Relaxed structures: HfZrSnSe6

Sheets with different numbers of layers were taken from layered HfZrSnSe6, stacked as in the bulk. Each sheet stands free in vacuum, and its atoms and in-plane lattice relaxed.

A sheet of HfZrSnSe6 (Cm), 1 layer, relaxed in PBE+D3(BJ) (GPAW):
9
Lattice="10.0411 -0.0038 0 -0.705 3.7 0 0 0 16.2859" pbc="T T F"
Se 2.205 0.42 6.428
Se 8.522 1.624 6.602
Se 5.155 2.899 6.621
Hf 2.93 2.475 7.946
Sn 0.007 0.001 8.103
Zr 6.4 1.219 8.363
Se 0.8 2.07 9.639
Se 4.152 0.791 9.674
Se 7.174 3.284 9.85

A sheet of HfZrSnSe6 (Cm), 2 layers, relaxed in PBE+D3(BJ) (GPAW):
18
Lattice="10.0368 -0.002 0 -0.7041 3.6948 0 0 0 22.3715" pbc="T T F"
Se 2.197 0.419 6.436
Se 8.53 1.625 6.569
Se 5.109 2.888 6.57
Hf 2.919 2.471 7.963
Sn 0 0 8.089
Zr 6.385 1.217 8.291
Se 0.783 2.064 9.642
Se 4.17 0.795 9.67
Se 7.139 3.275 9.785
Se 8.609 1.641 12.583
Se 2.176 0.415 12.704
Se 4.887 2.846 12.686
Hf 9.32 3.69 14.104
Sn 6.393 1.218 14.214
Zr 2.752 2.439 14.419
Se 0.54 2.017 15.808
Se 7.172 3.281 15.764
Se 4.218 0.804 15.925
